Trigonal LiMn6Ag2F18 from first principles

The starting structure is that of LiMnVF6 (P321), with V replaced by Mn, and the Li on one of its sites replaced by Ag.

VASP relaxed the atoms and the lattice in PBE+U, with PBE PAW potentials (Li_sv, F, Mn_pv, Ag), a 520 eV cutoff, Gaussian smearing of 0.05 eV, U = 3.9 eV on Mn d and 3×3×5 k-points along the computed cell's own vectors. r2SCAN was run once at that geometry, with no U, from the same starting spins. The spins are collinear and spin–orbit coupling is left out, so no moment has an orbital part. An atom's moment is the part within a sphere round it, so the atoms' moments needn't add up to the cell's. In a test, such moments on V to Ni lay typically 0.2 to 0.4 μB from measured ordered moments. In a test, a search of spin orders like the one below ended with antiparallel spins for three in four known antiferromagnets, and with parallel ones for seven in eight ferromagnets.

Computing times, on virtual CPUs of a shared server
Method | k-points | Work | Runs | Total CPU time
PBE+U (VASP) | 3×3×5 | 1 cell of 27 atoms, relaxed | 4 | 3 h
r2SCAN (VASP) | 3×3×5 | 1 cell of 27 atoms, fixed geometry | 1 | 90 min
A total includes any relaxation, mostly from another method's geometry, and further runs for band edges, spin states, other properties or references, whose cells and meshes can differ.

The PBE+U formation energy is against the pure elements, each relaxed by the same method but with no U on Mn. It includes the fitted corrections of Wang et al. (2021) that the Materials Project uses: −0.462 eV for each F and −1.668 eV for each Mn. In a test on known compounds, such values lay typically 0.05 eV per atom from measured enthalpies, and over 0.18 in one case of ten. It doesn't show whether the crystal is stable against other compounds.

The crystal is trigonal (P321). Its 27-atom cell in JSON:
{"lattice_angstrom": [[9.2596, 0.0, 0.0], [-4.6298, 8.019, 0.0], [0.0, 0.0, 4.7569]], "species": ["Li", "F", "F", "F", "F", "F", "F", "F", "F", "F", "F", "F", "F", "F", "F", "F", "F", "F", "F", "Mn", "Mn", "Mn", "Mn", "Mn", "Mn", "Ag", "Ag"], "fractional": [[0.0, 0.0, 0.0], [0.5317, 0.0796, 0.7551], [0.5479, 0.4683, 0.7551], [0.9204, 0.4521, 0.7551], [0.4521, 0.9204, 0.2449], [0.4683, 0.5479, 0.2449], [0.0796, 0.5317, 0.2449], [0.192, 0.772, 0.764], [0.58, 0.808, 0.764], [0.228, 0.42, 0.764], [0.42, 0.228, 0.236], [0.808, 0.58, 0.236], [0.772, 0.192, 0.236], [0.2247, 0.1197, 0.7698], [0.895, 0.7753, 0.7698], [0.8803, 0.105, 0.7698], [0.105, 0.8803, 0.2302], [0.7753, 0.895, 0.2302], [0.1197, 0.2247, 0.2302], [0.6892, 0.6892, 0.5], [0.0, 0.3108, 0.5], [0.3108, 0.0, 0.5], [0.3368, 0.3368, 0.0], [0.0, 0.6632, 0.0], [0.6632, 0.0, 0.0], [0.3333, 0.6667, 0.483], [0.6667, 0.3333, 0.517]]}

Spin moments in μB, in the same order of atoms:
PBE+U: 0.00 0.02 0.02 0.02 0.02 0.02 0.02 −0.02 −0.02 −0.02 −0.02 −0.02 −0.02 0.03 0.03 0.03 0.03 0.03 0.03 4.63 4.63 4.63 4.08 4.08 4.08 −0.11 −0.11
r2SCAN: 0.00 0.04 0.04 0.04 0.04 0.04 0.04 0.01 0.01 0.01 0.01 0.01 0.01 0.05 0.05 0.05 0.05 0.05 0.05 4.52 4.52 4.52 4.01 4.01 4.01 −0.06 −0.06

Property | Method and value
Net spin moment of the 27-atom cell | PBE+U gives 27.00 μB, r2SCAN gives 27.00 μB
Formation energy | PBE+U gives −2.616 eV/atom
Volume | PBE+U gives 13.08 Å³ per atom

In PBE+U the state given has parallel spins, and a gap at the computed k-points. Its spins started with sizes of 5 μB on Mn. The crystal was first relaxed from a start with parallel spins, and two other patterns of signs were then tried at that geometry. The first state is the one given. The nearest other had antiparallel spins that don't cancel, with a net moment of 19.00 μB for this cell, and lay 15 meV per atom of Mn above it. An order that wasn't tried may lie lower. The relaxation kept the symmetry of the atoms and their starting spins. Any distortions of under 0.02 Å were then averaged out.